Relaxed structures: CaC2

In CaC2, every C atom was replaced by Si or Ge. Each began in the structure of CaC2, and the atoms and the lattice relaxed within its symmetry.

CaC2 (P42/mnm), relaxed in r2SCAN (VASP):
{"group": "P4_2/mnm", "cell": {"a": 4.409, "c": 5.339}, "sites": [["C", "4f", 0.1003, 0.8997, 0.5], ["Ca", "2a", 0, 0, 0]]}

CaSi2 (P42/mnm), unstable to distortion according to a learned potential, relaxed in r2SCAN (VASP):
{"group": "P4_2/mnm", "cell": {"a": 5.609, "c": 6.074}, "sites": [["Ca", "2a", 0, 0, 0], ["Si", "4f", 0.1333, 0.8667, 0.5]]}

CaSi2 (P42/mnm), unstable to distortion according to a learned potential, relaxed in PBEsol (VASP):
{"group": "P4_2/mnm", "cell": {"a": 5.531, "c": 5.896}, "sites": [["Ca", "2a", 0, 0, 0], ["Si", "4f", 0.1367, 0.8633, 0.5]]}

CaGe2 (P42/mnm), unstable to distortion according to a learned potential, relaxed in r2SCAN (VASP):
{"group": "P4_2/mnm", "cell": {"a": 5.665, "c": 6.117}, "sites": [["Ca", "2a", 0, 0, 0], ["Ge", "4f", 0.1381, 0.8619, 0.5]]}

CaGe2 (P42/mnm), unstable to distortion according to a learned potential, relaxed in PBEsol (VASP):
{"group": "P4_2/mnm", "cell": {"a": 5.601, "c": 5.948}, "sites": [["Ca", "2a", 0, 0, 0], ["Ge", "4f", 0.1413, 0.8587, 0.5]]}
